Relaxed structures: FePd4

The amount of Cr in FePd4 was varied, by putting it in place of one Fe atom in cells of 35 and 20 atoms. In each cell the atoms and the lattice relaxed.

FePd4 (R-3m), spin-polarized, relaxed in r2SCAN:
{"group": "R-3m", "cell": {"a": 2.751, "c": 33.184}, "sites": [["Fe", "3a", 0, 0, 0], ["Pd", "6c", 0, 0, 0.2013], ["Pd", "6c", 0, 0, 0.3955]]}

Cr substituting for Fe in FePd4 (R-3m), 14.3% Cr, spin-polarized, relaxed in PBE:
{"group": "R-3", "cell": {"a": 7.334, "c": 33.477}, "sites": [["Cr", "3a", 0, 0, 0], ["Fe", "18f", 0.0408, 0.2249, 0.6666], ["Pd", "6c", 0, 0, 0.2012], ["Pd", "6c", 0, 0, 0.3967], ["Pd", "18f", 0.0468, 0.2379, 0.0614], ["Pd", "18f", 0.047, 0.2385, 0.2709], ["Pd", "18f", 0.0476, 0.2387, 0.4655], ["Pd", "18f", 0.0477, 0.2377, 0.8682]]}

Cr substituting for Fe in FePd4 (R-3m), 14.3% Cr, spin-polarized, relaxed in r2SCAN:
{"group": "R-3", "cell": {"a": 7.292, "c": 33.21}, "sites": [["Cr", "3a", 0, 0, 0], ["Fe", "18f", 0.0406, 0.8157, 0.6666], ["Pd", "6c", 0, 0, 0.201], ["Pd", "6c", 0, 0, 0.3969], ["Pd", "18f", 0.0465, 0.8082, 0.2708], ["Pd", "18f", 0.0473, 0.8082, 0.0616], ["Pd", "18f", 0.0477, 0.809, 0.4657], ["Pd", "18f", 0.048, 0.8103, 0.8681]]}

Cr substituting for Fe in FePd4 (R-3m), 25% Cr, spin-polarized, relaxed in PBE (doubtful):
{"group": "R-3m", "cell": {"a": 5.546, "c": 33.443}, "sites": [["Cr", "3a", 0, 0, 0], ["Fe", "9e", 0, 0.5, 0], ["Pd", "6c", 0, 0, 0.2012], ["Pd", "6c", 0, 0, 0.3955], ["Pd", "18h", 0.0002, 0.5001, 0.2013], ["Pd", "18h", 0.0007, 0.5004, 0.6046]]}

Cr substituting for Fe in FePd4 (R-3m), 25% Cr, spin-polarized, relaxed in r2SCAN (doubtful):
{"group": "R-3m", "cell": {"a": 5.529, "c": 33.143}, "sites": [["Cr", "3a", 0, 0, 0], ["Fe", "9e", 0, 0.5, 0], ["Pd", "6c", 0, 0, 0.201], ["Pd", "6c", 0, 0, 0.3956], ["Pd", "18h", 0.0001, 0.5001, 0.3956], ["Pd", "18h", 0.0002, 0.5001, 0.2013]]}
